Relaxed structures: NpSO5

Biaxial strain was applied to a sheet of NpSO5 in its plane. Positive strain is tensile. Only the atoms relaxed in the strained cells.

A sheet of NpSO5, +1.2% biaxial strain in its plane, spin-polarized, relaxed in PBEsol:
14
Lattice="9.4764 0 0 0 4.323 0 0 0 16.201" pbc="T T F"
O 5.308 2.133 6.446
O 8.906 2.133 6.446
S 2.369 0.391 6.822
O 2.369 1.902 7.217
O 1.126 4.274 7.635
O 3.612 4.274 7.635
Np 0 2.162 8.1
Np 4.738 2.162 8.1
O 5.864 0.049 8.565
O 8.35 0.049 8.565
O 7.107 2.421 8.984
S 7.107 3.932 9.379
O 0.57 2.19 9.755
O 4.168 2.19 9.755

A sheet of NpSO5, +2.4% biaxial strain in its plane, spin-polarized, relaxed in PBEsol:
14
Lattice="9.5887 0 0 0 4.3743 0 0 0 16.201" pbc="T T F"
O 5.288 2.156 6.423
O 9.095 2.156 6.423
S 2.397 0.396 6.899
O 2.397 1.905 7.309
O 1.151 4.319 7.701
O 3.643 4.319 7.701
Np 0 2.187 8.1
Np 4.794 2.187 8.1
O 5.945 0.055 8.5
O 8.438 0.055 8.5
O 7.192 2.469 8.892
S 7.192 3.979 9.302
O 0.493 2.219 9.778
O 4.301 2.219 9.778

A sheet of NpSO5, +3.6% biaxial strain in its plane, spin-polarized, relaxed in PBEsol:
14
Lattice="9.7011 0 0 0 4.4256 0 0 0 16.201" pbc="T T F"
O 5.263 2.178 6.402
O 9.289 2.178 6.402
S 2.425 0.398 6.979
O 2.425 1.906 7.407
O 1.175 4.363 7.769
O 3.675 4.363 7.769
Np 0 2.213 8.1
Np 4.851 2.213 8.1
O 6.026 0.063 8.432
O 8.526 0.063 8.432
O 7.276 2.52 8.794
S 7.276 4.027 9.222
O 0.412 2.247 9.799
O 4.438 2.247 9.799
